Relaxed structures: Fe2Ni5Zn

In Fe2Ni5Zn, every Ni atom was replaced by Co or Pt. Each began in the structure of Fe2Ni5Zn, and the atoms and the lattice relaxed within its symmetry.

Fe2Ni5Zn (I4/mmm), spin-polarized, relaxed in r2SCAN:
{"group": "I4/mmm", "cell": {"a": 3.564, "c": 13.962}, "sites": [["Fe", "4e", 0, 0, 0.2521], ["Ni", "2a", 0, 0, 0], ["Ni", "8g", 0, 0.5, 0.1251], ["Zn", "2b", 0, 0, 0.5]]}

Fe2Co5Zn (I4/mmm), spin-polarized, relaxed in r2SCAN:
{"group": "I4/mmm", "cell": {"a": 4.003, "c": 11.361}, "sites": [["Co", "2a", 0, 0, 0], ["Co", "8g", 0, 0.5, 0.1278], ["Fe", "4e", 0, 0, 0.2521], ["Zn", "2b", 0, 0, 0.5]]}

Fe2Pt5Zn (I4/mmm), spin-polarized, relaxed in r2SCAN:
{"group": "I4/mmm", "cell": {"a": 3.898, "c": 15.145}, "sites": [["Fe", "4e", 0, 0, 0.2518], ["Pt", "2a", 0, 0, 0], ["Pt", "8g", 0, 0.5, 0.1318], ["Zn", "2b", 0, 0, 0.5]]}

Fe2Pt5Zn (I4/mmm), held on the lattice of Fe2Ni5Zn, spin-polarized, relaxed in PBEsol:
{"group": "I4/mmm", "cell": {"a": 3.518, "c": 13.999}, "sites": [["Fe", "4e", 0, 0, 0.2497], ["Pt", "2a", 0, 0, 0], ["Pt", "8g", 0, 0.5, 0.1325], ["Zn", "2b", 0, 0, 0.5]]}

Fe2Pt5Zn (I4/mmm), held on the lattice of Fe2Ni5Zn, spin-polarized, relaxed in r2SCAN (doubtful):
{"group": "I4/mmm", "cell": {"a": 3.564, "c": 13.962}, "sites": [["Fe", "4e", 0, 0, 0.2508], ["Pt", "2a", 0, 0, 0], ["Pt", "8g", 0, 0.5, 0.1313], ["Zn", "2b", 0, 0, 0.5]]}
